Relaxed structures: Co3SeSi2S

One point defect at a time was put into Co3SeSi2S: Si-on-S antisite; Co-on-Si antisite (8-fold site). The perfect cell has 28 atoms. Its lattice was held, and the atoms relaxed.

Co3SeSi2S (R3m), spin-polarized, relaxed in PBEsol (VASP):
{"group": "R3m", "cell": {"a": 5.029, "c": 12.24}, "sites": [["Co", "9b", 0.1673, 0.3347, 0.8377], ["S", "3a", 0, 0, 0.2957], ["Se", "3a", 0, 0, 0.6997], ["Si", "3a", 0, 0, 0.0026], ["Si", "3a", 0, 0, 0.489]]}

A neutral Si-on-S antisite in Co3SeSi2S (R3m), 28-atom cell, relaxed in PBEsol (VASP):
{"group": "R3m", "cell": {"a": 10.059, "c": 12.24}, "sites": [["Co", "9b", 0.0836, 0.1671, 0.1605], ["Co", "9b", 0.1658, 0.0829, 0.8325], ["Co", "18c", 0.0819, 0.4149, 0.1617], ["S", "9b", 0.1674, 0.3348, 0.0377], ["Se", "3a", 0, 0, 0.2981], ["Se", "9b", 0.0011, 0.5006, 0.3016], ["Si", "3a", 0, 0, 0.5096], ["Si", "3a", 0, 0, 0.697], ["Si", "3a", 0, 0, 0.9958], ["Si", "9b", 0.0037, 0.5018, 0.5106], ["Si", "9b", 0.1738, 0.3476, 0.3335]]}

A neutral Co-on-Si antisite (8-fold site) in Co3SeSi2S (R3m), 28-atom cell, spin-polarized, relaxed in PBEsol (VASP):
{"group": "R3m", "cell": {"a": 10.059, "c": 12.24}, "sites": [["Co", "3a", 0, 0, 0.515], ["Co", "9b", 0.0821, 0.1642, 0.1726], ["Co", "9b", 0.1627, 0.0814, 0.8211], ["Co", "18c", 0.0731, 0.4059, 0.1603], ["S", "3a", 0, 0, 0.6915], ["S", "9b", 0.0096, 0.5048, 0.7076], ["Se", "3a", 0, 0, 0.3181], ["Se", "9b", 0.1682, 0.3365, 0.629], ["Si", "3a", 0, 0, 0.9975], ["Si", "9b", 0.0012, 0.5006, 0.5121], ["Si", "9b", 0.1672, 0.3343, 0.3296]]}
